Crystal record: SnGe3S2Se2 (Pm)

The starting structure is that of GeSe (Pnma), with 1/2 of the Se replaced by S and 1/4 of the Ge replaced by Sn in one ordered arrangement.

Method
Our DFT code relaxed the cell in rVV10, with our DFT code's soft PAW datasets, plane waves to 420 eV, Gaussian smearing of 0.02 eV. That geometry also served for G0W0@PBE (VASP) and r2SCAN (our DFT code).

Computing times, on virtual CPUs of a shared Intel Xeon (Granite Rapids) server
Method | k-points | One run
rVV10 (our DFT code) | 6×7×3 | 2.2 min on 1 CPU
r2SCAN (our DFT code) | 6×7×3 | 74 s on 1 CPU
PBE0@PBE (GPAW) | 4×4×2 | not given
G0W0@PBE (VASP) | 3×3×1 | not given
One run is the wall time to compute the 8-atom cell from scratch, at fixed geometry with those k-points, plus any analysis of its bands, orbitals and charges, which differs between methods.

The G0W0@PBE k-mesh misses a band edge, which was reached by a step of 0.11 eV along the rVV10 bands. The formation energy's elemental references include the S8 molecule. In rVV10, the conduction edge lies off the points of symmetry and was only roughly located, which at times puts the electron mass 10% or more off. In rVV10, the valence edge lies off the points of symmetry and was only roughly located, which at times puts the hole mass 10% or more off. The geometry comes from the rVV10 functional, which tends to make lattice constants too large, by up to about 3%.

Structure
The crystal is monoclinic (Pm). Its primitive cell in POSCAR format:
SnGe3S2Se2
1.0
4.4593 0 0.0004
0 3.9206 0
-0.0862 0 11.2114
S Ge Se Sn
2 3 2 1
Direct
0.4687 0 0.8424
0.0105 0 0.35
0.1097 0 0.1362
0.3882 0 0.6255
0.6572 0.5 0.3794
0.5009 0.5 0.148
0.995 0.5 0.6347
0.8697 0.5 0.8837

Sn has 2 S at 2.69 and 1 Se at 2.85 Å.

Stability
The polar vibrations of monochalcogenides of Ge, Sn or Pb are sensitive to the pseudopotential, the basis and, with a narrow gap or none, the k-mesh. Under one functional, two programs can differ on them by tens of cm⁻¹, and even on whether the cell is stable, so a difference between methods needn't come from the functional. At 0 K, local-orbital optB88-vdW in the program CP2K finds no imaginary vibration at the zone centre.

Properties
Property | Method and value
Band gap (eV) | rVV10 gives 0.91, G0W0@PBE gives 1.21, r2SCAN gives 1.19
Formation energy (eV/atom) | rVV10 gives −0.394
Volume per atom (Å³) | rVV10 gives 24.50
Harmonic-mean electron mass (m_e) | rVV10 gives 0.378
Harmonic-mean hole mass (m_e) | rVV10 gives 0.56, r2SCAN gives 0.57

In rVV10 the gap is indirect; the valence edge is mainly Se p and S p. The hybrid PBE0@PBE in the program GPAW disagrees on the band gap, giving 1.98 eV.